Relaxed structures: In3GaP3Sb

A uniaxial stress strained In3GaP3Sb along [010]. Positive strain is tensile. Indices refer to the conventional cell of the ordered crystal (Cm). The atoms and the rest of the lattice relaxed, so that the only stress is the imposed one.

In3GaP3Sb (Cm), relaxed in PBEsol (VASP):
{"group": "Cm", "cell": {"a": 13.874, "b": 4.183, "c": 7.282, "beta": 99.82}, "sites": [["Ga", "2a", 0.4969, 0.5, 0.9996], ["In", "2a", 0.0144, 0.5, 0.5056], ["In", "2a", 0.2385, 0.5, 0.2179], ["In", "2a", 0.2497, 0, 0.7745], ["P", "2a", 0.0526, 0.5, 0.1645], ["P", "2a", 0.0636, 0, 0.7119], ["P", "2a", 0.323, 0.5, 0.9388], ["Sb", "2a", 0.3113, 0, 0.4372]]}

In3GaP3Sb (Cm), -3% uniaxial strain along [010], relaxed in r2SCAN (VASP):
{"group": "Cm", "cell": {"a": 13.976, "b": 4.074, "c": 7.393, "beta": 99.17}, "sites": [["Ga", "2a", 0.4967, 0.5, 0.9988], ["In", "2a", 0.0133, 0.5, 0.5041], ["In", "2a", 0.2381, 0.5, 0.2158], ["In", "2a", 0.2491, 0, 0.7718], ["P", "2a", 0.0533, 0.5, 0.1659], ["P", "2a", 0.064, 0, 0.7135], ["P", "2a", 0.3237, 0.5, 0.9409], ["Sb", "2a", 0.3117, 0, 0.4391]]}

In3GaP3Sb (Cm), -3% uniaxial strain along [010], relaxed in PBEsol (VASP):
{"group": "Cm", "cell": {"a": 13.917, "b": 4.057, "c": 7.368, "beta": 99.17}, "sites": [["Ga", "2a", 0.497, 0.5, 0.9993], ["In", "2a", 0.0141, 0.5, 0.504], ["In", "2a", 0.2377, 0.5, 0.2149], ["In", "2a", 0.2486, 0, 0.7719], ["P", "2a", 0.0531, 0.5, 0.1662], ["P", "2a", 0.0637, 0, 0.7135], ["P", "2a", 0.3238, 0.5, 0.9407], ["Sb", "2a", 0.3121, 0, 0.4396]]}

In3GaP3Sb (Cm), -1.5% uniaxial strain along [010], relaxed in r2SCAN (VASP):
{"group": "Cm", "cell": {"a": 13.954, "b": 4.137, "c": 7.358, "beta": 99.48}, "sites": [["Ga", "2a", 0.4968, 0.5, 0.9989], ["In", "2a", 0.0136, 0.5, 0.5049], ["In", "2a", 0.2384, 0.5, 0.2171], ["In", "2a", 0.2495, 0, 0.7731], ["P", "2a", 0.053, 0.5, 0.1651], ["P", "2a", 0.0639, 0, 0.7127], ["P", "2a", 0.3233, 0.5, 0.94], ["Sb", "2a", 0.3114, 0, 0.4382]]}

In3GaP3Sb (Cm), -1.5% uniaxial strain along [010], relaxed in PBEsol (VASP):
{"group": "Cm", "cell": {"a": 13.895, "b": 4.12, "c": 7.324, "beta": 99.48}, "sites": [["Ga", "2a", 0.4969, 0.5, 0.9994], ["In", "2a", 0.0141, 0.5, 0.5048], ["In", "2a", 0.2381, 0.5, 0.2165], ["In", "2a", 0.2492, 0, 0.7732], ["P", "2a", 0.0529, 0.5, 0.1653], ["P", "2a", 0.0637, 0, 0.7126], ["P", "2a", 0.3234, 0.5, 0.9398], ["Sb", "2a", 0.3117, 0, 0.4384]]}

In3GaP3Sb (Cm), +1.5% uniaxial strain along [010], relaxed in r2SCAN (VASP):
{"group": "Cm", "cell": {"a": 13.909, "b": 4.263, "c": 7.279, "beta": 100.15}, "sites": [["Ga", "2a", 0.4968, 0.5, 0.9992], ["In", "2a", 0.0142, 0.5, 0.5065], ["In", "2a", 0.239, 0.5, 0.2196], ["In", "2a", 0.2506, 0, 0.7755], ["P", "2a", 0.0525, 0.5, 0.1637], ["P", "2a", 0.0637, 0, 0.7114], ["P", "2a", 0.3226, 0.5, 0.9382], ["Sb", "2a", 0.3107, 0, 0.4359]]}

In3GaP3Sb (Cm), +1.5% uniaxial strain along [010], relaxed in PBEsol (VASP):
{"group": "Cm", "cell": {"a": 13.852, "b": 4.246, "c": 7.243, "beta": 100.17}, "sites": [["Ga", "2a", 0.003, 0, 0.0002], ["In", "2a", 0.2498, 0.5, 0.2242], ["In", "2a", 0.2613, 0, 0.7809], ["In", "2a", 0.4853, 0, 0.4935], ["P", "2a", 0.1774, 0, 0.0621], ["P", "2a", 0.4365, 0.5, 0.2888], ["P", "2a", 0.4477, 0, 0.8363], ["Sb", "2a", 0.189, 0.5, 0.5638]]}

In3GaP3Sb (Cm), +3% uniaxial strain along [010], relaxed in r2SCAN (VASP):
{"group": "Cm", "cell": {"a": 13.889, "b": 4.326, "c": 7.24, "beta": 100.51}, "sites": [["Ga", "2a", 0.0032, 0, 0.0007], ["In", "2a", 0.249, 0.5, 0.2234], ["In", "2a", 0.2607, 0, 0.7793], ["In", "2a", 0.4855, 0, 0.4928], ["P", "2a", 0.1778, 0, 0.0628], ["P", "2a", 0.4365, 0.5, 0.2891], ["P", "2a", 0.4477, 0, 0.8369], ["Sb", "2a", 0.1896, 0.5, 0.5651]]}

In3GaP3Sb (Cm), +3% uniaxial strain along [010], relaxed in PBEsol (VASP):
{"group": "Cm", "cell": {"a": 13.832, "b": 4.308, "c": 7.199, "beta": 100.54}, "sites": [["Ga", "2a", 0.003, 0, 0.9999], ["In", "2a", 0.2493, 0.5, 0.2231], ["In", "2a", 0.2611, 0, 0.7797], ["In", "2a", 0.4849, 0, 0.4926], ["P", "2a", 0.1778, 0, 0.0632], ["P", "2a", 0.4366, 0.5, 0.2893], ["P", "2a", 0.448, 0, 0.8371], ["Sb", "2a", 0.1893, 0.5, 0.5651]]}

In3GaP3Sb (Cm), +3% uniaxial strain along [010], other dimensions held, relaxed in r2SCAN (VASP):
{"group": "Cm", "cell": {"a": 13.933, "b": 4.326, "c": 7.321, "beta": 99.8}, "sites": [["Ga", "2a", 0.4968, 0.5, 0.999], ["In", "2a", 0.0141, 0.5, 0.5072], ["In", "2a", 0.2394, 0.5, 0.221], ["In", "2a", 0.251, 0, 0.7761], ["P", "2a", 0.0526, 0.5, 0.1637], ["P", "2a", 0.0637, 0, 0.7108], ["P", "2a", 0.3221, 0.5, 0.9375], ["Sb", "2a", 0.3102, 0, 0.4349]]}

In3GaP3Sb (Cm), +3% uniaxial strain along [010], other dimensions held, relaxed in PBEsol (VASP):
{"group": "Cm", "cell": {"a": 13.874, "b": 4.308, "c": 7.282, "beta": 99.82}, "sites": [["Ga", "2a", 0.497, 0.5, 0.9997], ["In", "2a", 0.0147, 0.5, 0.5073], ["In", "2a", 0.2391, 0.5, 0.2205], ["In", "2a", 0.2508, 0, 0.7764], ["P", "2a", 0.0523, 0.5, 0.1636], ["P", "2a", 0.0635, 0, 0.7104], ["P", "2a", 0.3221, 0.5, 0.9372], ["Sb", "2a", 0.3105, 0, 0.435]]}
